Relaxed structures: SbVN2Cl2

Sheets with different numbers of (0001) layers were taken from layered SbVN2Cl2, stacked as in the bulk. Indices refer to the conventional cell of the ordered crystal (R3m). Each sheet stands free in vacuum, and its atoms and in-plane lattice relaxed.

A sheet of SbVN2Cl2 (R3m), 1 layer, spin-polarized, relaxed in PBE+D3(BJ) (VASP):
6
Lattice="3.4985 0 0 -1.7493 3.0298 0 0 0 19.2551" pbc="T T F"
Cl 1.749 1.01 6.505
Sb 0 0 8.467
N 0 2.02 9.187
N 0 0 10.736
V 0 2.02 11.104
Cl 1.749 1.01 12.763

A sheet of SbVN2Cl2 (R3m), 2 layers, spin-polarized, relaxed in PBE+D3(BJ) (VASP):
12
Lattice="3.5017 0 0 -1.7508 3.0325 0 0 0 28.4664" pbc="T T F"
Cl 1.751 1.011 6.522
Sb 0 0 8.482
N 0 2.022 9.199
N 0 0 10.743
V 0 2.022 11.108
Cl 1.751 1.011 12.751
Cl 0 0 15.711
Sb 0 2.022 17.676
N 1.751 1.011 18.392
N 0 2.022 19.939
V 1.751 1.011 20.305
Cl 0 0 21.963
